Computed properties of BaHfFe2Si2 (P4mm)

The starting structure is that of LaMnSi (P4/nmm), with Mn replaced by Fe and La replaced by equal parts of Ba and Hf in one ordered arrangement.

How was it computed?
Structure relaxed by PBE in the program GPAW. Also run on that structure: r2SCAN+rVV10 (VASP). Relaxed separately: the machine-learned potential SevenNet-0 and LDA (VASP).

Computing times, on virtual CPUs of a shared server
Method | k-points | One run
PBE (GPAW) | 10×10×5 | 2.3 min on 2 CPUs
LDA (VASP) | 10×10×5 | not given
r2SCAN+rVV10 (VASP) | 10×10×5 | not given
SevenNet-0 | n/a | under 1 s on 1 CPU
One run is the wall time to compute the 6-atom cell from scratch, at fixed geometry with those k-points, plus any analysis of its bands, orbitals and charges, which differs between methods.

The density of states is a broadened average over interpolated bands, and can be 20% or more from the value at the Fermi level itself. The properties listed below are for a state with no moment on Fe. The k-mesh alone can make changes of about 3% in the density of states, so its trend here is hardly resolved.

Where are the atoms?
{"space_group": "P4mm (No. 99)", "abc_angstrom": [3.961, 3.961, 7.855], "angles": [90, 90, 90], "sites": [["Si", "1a", 0, 0, 0.1813], ["Si", "1b", 0.5, 0.5, 0.8742], ["Fe", "2c", 0, 0.5, 0.026], ["Ba", "1a", 0, 0, 0.6466], ["Hf", "1b", 0.5, 0.5, 0.2459]]}

What is known of its stability?
At 0 K, local-orbital PBE in the program CP2K finds no imaginary vibration at the zone centre.

What does the calculation predict?
Property | Method and value
Formation energy (eV/atom) | PBE gives −0.356, SevenNet-0 gives −0.398, LDA gives −0.490
Volume per atom (Å³) | PBE gives 20.54, SevenNet-0 gives 20.09, LDA gives 19.06
Bulk modulus (GPa) | SevenNet-0 gives 58
Density of states at E_F (states/eV per atom) | PBE gives 0.78, r2SCAN+rVV10 gives 0.67, LDA gives 0.71
Shear modulus (GPa) | SevenNet-0 gives 33
Highest phonon at Γ (cm⁻¹) | SevenNet-0 gives 400

It has no band gap in PBE, and the states at the Fermi level are mainly Fe d.